Computed properties of In3GaBSb5 (R3m)

This crystal was modelled from In3GaBAs5 (R3m; itself made from InAs by substitution) by replacing As by Sb.

Method
VASP relaxed the cell in r2SCAN, with PBE PAW potentials (B, Ga_d, In_d, Sb), a 520 eV cutoff, Gaussian smearing of 0.1 eV. A copy was also relaxed with PBEsol (VASP) and the machine-learned potential PET-OMat-S.

Computing times, on virtual CPUs of a shared Intel Xeon server
Method | k-points | One run
r2SCAN (VASP) | 8×8×8 | 3.6 min on 8 CPUs
PBEsol (VASP) | 8×8×8 | 2.9 min on 4 CPUs
v2-sregTM (VASP) | 8×8×8 | 3.1 min on 6 CPUs
HSE06 (VASP) | 5×5×5 | 66 min on 16 CPUs
PET-OMat-S | n/a | under 1 s on 1 CPU
One run is the wall time to compute the 10-atom cell from scratch, at fixed geometry with those k-points, plus any analysis of its bands, orbitals and charges, which differs between methods.

The density of states is a broadened average over interpolated bands, and can be 20% or more from the value at the Fermi level itself.

Properties
Property | Method and value
Formation energy (eV/atom) | r2SCAN gives 0.044, PBEsol gives 0.170, PET-OMat-S gives 0.143
Volume per atom (Å³) | r2SCAN gives 30.55, PBEsol gives 29.98, PET-OMat-S gives 31.45
Bulk modulus (GPa) | PET-OMat-S gives 43
Density of states at E_F (states/eV per atom) | r2SCAN gives 0.07, PBEsol gives 0.09

It has no band gap in r2SCAN.

Stability
At 0 K, PET-OMat-S finds no imaginary vibration in a supercell of 40 atoms. In r2SCAN it is unstable against its elements.

Structure
The crystal is trigonal (R3m). Its primitive cell in extended XYZ format, in Å:
10
Lattice="-4.405 0 0 2.2025 -3.8148 0 2.2025 1.2716 18.177" pbc="T T T"
B -2.202 -1.272 6.165
Ga 0 0 3.023
Sb 0 0 0.376
Sb 2.202 -1.272 14.651
Sb 0 0 10.748
Sb 0 -2.543 6.824
Sb -2.203 -1.272 3.882
In 2.202 -1.272 17.463
In 0 0 13.557
In 0 -2.543 9.652